Relaxed structures: Mo2CoNi

One point defect at a time was put into Mo2CoNi: Mo-on-Co antisite; Ni vacancy; B interstitial. The perfect cell has 32 atoms. Its lattice was held, and the atoms relaxed.

Mo2CoNi (I4/mmm), spin-polarized, relaxed in r2SCAN:
{"group": "I4/mmm", "cell": {"a": 3.744, "c": 7.399}, "sites": [["Co", "2a", 0, 0, 0], ["Mo", "4d", 0, 0.5, 0.25], ["Ni", "2b", 0, 0, 0.5]]}

A neutral Mo-on-Co antisite in Mo2CoNi (I4/mmm), 32-atom cell, spin-polarized, relaxed in r2SCAN:
{"group": "P4/mmm", "cell": {"a": 7.488, "c": 7.399}, "sites": [["Co", "1c", 0.5, 0.5, 0], ["Co", "2f", 0, 0.5, 0], ["Co", "4k", 0.2522, 0.2522, 0.5], ["Mo", "1a", 0, 0, 0], ["Mo", "8s", 0, 0.2532, 0.2549], ["Mo", "8t", 0.252, 0.5, 0.2493], ["Ni", "1b", 0, 0, 0.5], ["Ni", "1d", 0.5, 0.5, 0.5], ["Ni", "2e", 0, 0.5, 0.5], ["Ni", "4j", 0.2557, 0.2557, 0]]}

A neutral Mo-on-Co antisite in Mo2CoNi (I4/mmm), 32-atom cell, spin-polarized, relaxed in PBEsol:
{"group": "P4/mmm", "cell": {"a": 7.393, "c": 7.396}, "sites": [["Co", "1c", 0.5, 0.5, 0], ["Co", "2f", 0, 0.5, 0], ["Co", "4k", 0.2517, 0.2517, 0.5], ["Mo", "1a", 0, 0, 0], ["Mo", "8s", 0, 0.2535, 0.2535], ["Mo", "8t", 0.2519, 0.5, 0.2496], ["Ni", "1b", 0, 0, 0.5], ["Ni", "1d", 0.5, 0.5, 0.5], ["Ni", "2e", 0, 0.5, 0.5], ["Ni", "4j", 0.2567, 0.2567, 0]]}

A neutral Ni vacancy in Mo2CoNi (I4/mmm), 32-atom cell, spin-polarized, relaxed in r2SCAN:
{"group": "P4/mmm", "cell": {"a": 7.488, "c": 7.399}, "sites": [["Co", "1a", 0, 0, 0], ["Co", "1c", 0.5, 0.5, 0], ["Co", "2f", 0, 0.5, 0], ["Co", "4k", 0.2551, 0.2551, 0.5], ["Mo", "8s", 0, 0.2472, 0.2572], ["Mo", "8t", 0.2497, 0.5, 0.2477], ["Ni", "1d", 0.5, 0.5, 0.5], ["Ni", "2e", 0, 0.5, 0.5], ["Ni", "4j", 0.247, 0.247, 0]]}

A neutral Ni vacancy in Mo2CoNi (I4/mmm), 32-atom cell, spin-polarized, relaxed in PBEsol:
{"group": "P4/mmm", "cell": {"a": 7.393, "c": 7.396}, "sites": [["Co", "1a", 0, 0, 0], ["Co", "1c", 0.5, 0.5, 0], ["Co", "2f", 0, 0.5, 0], ["Co", "4k", 0.26, 0.26, 0.5], ["Mo", "8s", 0, 0.2446, 0.2611], ["Mo", "8t", 0.2485, 0.5, 0.2465], ["Ni", "1d", 0.5, 0.5, 0.5], ["Ni", "2e", 0, 0.5, 0.5], ["Ni", "4j", 0.2467, 0.2467, 0]]}

A neutral B interstitial in Mo2CoNi (I4/mmm), 32-atom cell, spin-polarized, relaxed in r2SCAN:
{"group": "Pmmm", "cell": {"a": 7.399, "b": 7.488, "c": 7.488}, "sites": [["B", "1d", 0.5, 0, 0.5], ["Co", "2o", 0.5, 0.251, 0], ["Co", "2p", 0.5, 0.2607, 0.5], ["Co", "2q", 0, 0, 0.2407], ["Co", "2r", 0, 0.5, 0.2486], ["Mo", "8A", 0.2478, 0.2523, 0.2481], ["Mo", "2i", 0.2513, 0, 0], ["Mo", "2j", 0.2208, 0, 0.5], ["Mo", "2k", 0.2484, 0.5, 0], ["Mo", "2l", 0.2499, 0.5, 0.5], ["Ni", "2m", 0, 0.2522, 0], ["Ni", "2n", 0, 0.2614, 0.5], ["Ni", "2s", 0.5, 0, 0.2412], ["Ni", "2t", 0.5, 0.5, 0.2498]]}

A neutral B interstitial in Mo2CoNi (I4/mmm), 32-atom cell, spin-polarized, relaxed in PBEsol:
{"group": "Pmmm", "cell": {"a": 7.393, "b": 7.393, "c": 7.396}, "sites": [["B", "1g", 0, 0.5, 0.5], ["Co", "2j", 0.2526, 0, 0.5], ["Co", "2l", 0.2612, 0.5, 0.5], ["Co", "2m", 0, 0.2391, 0], ["Co", "2o", 0.5, 0.2448, 0], ["Mo", "8A", 0.2516, 0.249, 0.248], ["Mo", "2q", 0, 0, 0.2495], ["Mo", "2r", 0, 0.5, 0.2192], ["Mo", "2s", 0.5, 0, 0.2485], ["Mo", "2t", 0.5, 0.5, 0.2507], ["Ni", "2i", 0.2525, 0, 0], ["Ni", "2k", 0.265, 0.5, 0], ["Ni", "2n", 0, 0.2363, 0.5], ["Ni", "2p", 0.5, 0.2476, 0.5]]}
